Hexagonal Zr3Ir2RhGa3 from first principles

The starting structure is a calculated one from the Open Quantum Materials Database.

Our DFT code relaxed the cell in r2SCAN, with our DFT code's soft PAW datasets, plane waves to 500 eV, Gaussian smearing of 0.1 eV. That geometry also served for the hybrid HSE06 (our DFT code). A copy was also relaxed with PBEsol (our DFT code) and the machine-learned potential PET-OMat-S.

Computing times, on virtual CPUs of a shared AMD EPYC server
Method | k-points | One run
r2SCAN (our DFT code) | 5×5×10 | 70 s on 1 CPU
r2SCAN (VASP) | 5×5×10 | not given
PBEsol (our DFT code) | 5×5×10 | 38 s on 1 CPU
r2SCAN+SOC (our DFT code) | 5×5×10 | 2.9 min on 1 CPU
HSE06 (our DFT code) | 5×5×10 | 1.9 min on 6 CPUs
HISS (our DFT code) | 5×5×10 | 2.3 min on 6 CPUs
PET-OMat-S | n/a | under 1 s on 1 CPU
PBEsol+DMFT (w2dynamics) | 10×6×6 | not given
One run is the wall time to compute the 9-atom cell from scratch, at fixed geometry with those k-points, plus any analysis of its bands, orbitals and charges, which differs between methods. DMFT's k-points and times are for primitive cells, which can have fewer atoms, and one run covers its bands and all the iterations of its loop.

HSE06 tends to make a metal's bands too wide and its moments too large, so a GGA is often nearer to measurement. The density of states is a broadened average over interpolated bands, and can be 20% or more from the value at the Fermi level itself.

The crystal is hexagonal (P-62m). Its primitive cell in extended XYZ format, in Å:
9
Lattice="7.211 0 0 -3.6055 6.2449 0 0 0 3.4112" pbc="T T T"
Ga -0.96 1.663 1.706
Ga 1.92 0 1.706
Ga 2.646 4.582 1.706
Zr -2.166 3.752 0
Zr 4.333 0 0
Zr 1.439 2.493 0
Rh 0 0 0
Ir 3.606 2.082 1.706
Ir 0 4.163 1.706

Formation energy (eV/atom): r2SCAN gives −0.945, PBEsol gives −0.877, PET-OMat-S gives −0.865
Volume per atom (Å³): r2SCAN gives 17.07, PBEsol gives 16.73, PET-OMat-S gives 17.29
Bulk modulus (GPa): PBEsol gives 177, PET-OMat-S gives 155
Density of states at E_F (states/eV per atom): r2SCAN gives 0.47, HSE06 gives 0.40, PBEsol gives 0.52

It has no band gap in r2SCAN. It has none in HSE06 or HISS either. Dynamical mean-field theory (PBEsol+DMFT in w2dynamics; U = 4.5 eV and J = 0.67 eV on Rh d) describes the paramagnet at 600 K. Such results depend on U and J. The paramagnet is a Fermi liquid. It has a mass enhancement of 1.0 and no large unscreened d moment.

At 0 K, PET-OMat-S finds no imaginary vibration in a supercell of 36 atoms.